Relaxed structures: KYTe2

In KYTe2, every Te atom was replaced by S or Se. Each began in the structure of KYTe2, and the atoms and the lattice relaxed within its symmetry.

KYTe2 (R3m), relaxed in r2SCAN (VASP):
{"group": "R3m", "cell": {"a": 4.469, "c": 25.021}, "sites": [["K", "3a", 0, 0, 0], ["Te", "3a", 0, 0, 0.2341], ["Te", "3a", 0, 0, 0.4289], ["Y", "3a", 0, 0, 0.8313]]}

KYTe2 (R3m), relaxed in PBEsol (VASP):
{"group": "R3m", "cell": {"a": 4.4, "c": 24.765}, "sites": [["K", "3a", 0, 0, 0], ["Te", "3a", 0, 0, 0.5714], ["Te", "3a", 0, 0, 0.7656], ["Y", "3a", 0, 0, 0.1688]]}

KYTe2 (R3m), relaxed in BLYP (Quantum ESPRESSO):
{"group": "R3m", "cell": {"a": 4.575, "c": 25.512}, "sites": [["K", "3a", 0, 0, 0.9998], ["Te", "3a", 0, 0, 0.5702], ["Te", "3a", 0, 0, 0.7669], ["Y", "3a", 0, 0, 0.1687]]}

KYTe2 (R3m), relaxed in LDA (SIESTA):
{"group": "R3m", "cell": {"a": 4.348, "c": 24.331}, "sites": [["K", "3a", 0, 0, 0], ["Te", "3a", 0, 0, 0.5725], ["Te", "3a", 0, 0, 0.7645], ["Y", "3a", 0, 0, 0.1688]]}

KYS2 (R3m), relaxed in r2SCAN (VASP):
{"group": "R3m", "cell": {"a": 4.018, "c": 22.406}, "sites": [["K", "3a", 0, 0, 0.9994], ["S", "3a", 0, 0, 0.5691], ["S", "3a", 0, 0, 0.7684], ["Y", "3a", 0, 0, 0.1688]]}

KYS2 (R3m), relaxed in PBEsol (VASP):
{"group": "R3m", "cell": {"a": 3.973, "c": 22.187}, "sites": [["K", "3a", 0, 0, 0.9993], ["S", "3a", 0, 0, 0.5694], ["S", "3a", 0, 0, 0.7682], ["Y", "3a", 0, 0, 0.1688]]}

KYS2 (R3m), relaxed in BLYP (Quantum ESPRESSO):
{"group": "R3m", "cell": {"a": 4.096, "c": 22.805}, "sites": [["K", "3a", 0, 0, 0.0009], ["S", "3a", 0, 0, 0.2307], ["S", "3a", 0, 0, 0.4315], ["Y", "3a", 0, 0, 0.8312]]}

KYSe2 (R3m), relaxed in r2SCAN (VASP):
{"group": "R3m", "cell": {"a": 4.175, "c": 23.317}, "sites": [["K", "3a", 0, 0, 0.9995], ["Se", "3a", 0, 0, 0.5701], ["Se", "3a", 0, 0, 0.7672], ["Y", "3a", 0, 0, 0.1688]]}

KYSe2 (R3m), relaxed in PBEsol (VASP):
{"group": "R3m", "cell": {"a": 4.126, "c": 23.111}, "sites": [["K", "3a", 0, 0, 0.9995], ["Se", "3a", 0, 0, 0.5704], ["Se", "3a", 0, 0, 0.767], ["Y", "3a", 0, 0, 0.1688]]}

KYSe2 (R3m), relaxed in BLYP (Quantum ESPRESSO):
{"group": "R3m", "cell": {"a": 4.265, "c": 23.772}, "sites": [["K", "3a", 0, 0, 0.9993], ["Se", "3a", 0, 0, 0.5694], ["Se", "3a", 0, 0, 0.7682], ["Y", "3a", 0, 0, 0.1688]]}

KYSe2 (R3m), relaxed in LDA (SIESTA):
{"group": "R3m", "cell": {"a": 4.082, "c": 22.724}, "sites": [["K", "3a", 0, 0, 0.9995], ["Se", "3a", 0, 0, 0.5714], ["Se", "3a", 0, 0, 0.7659], ["Y", "3a", 0, 0, 0.1689]]}
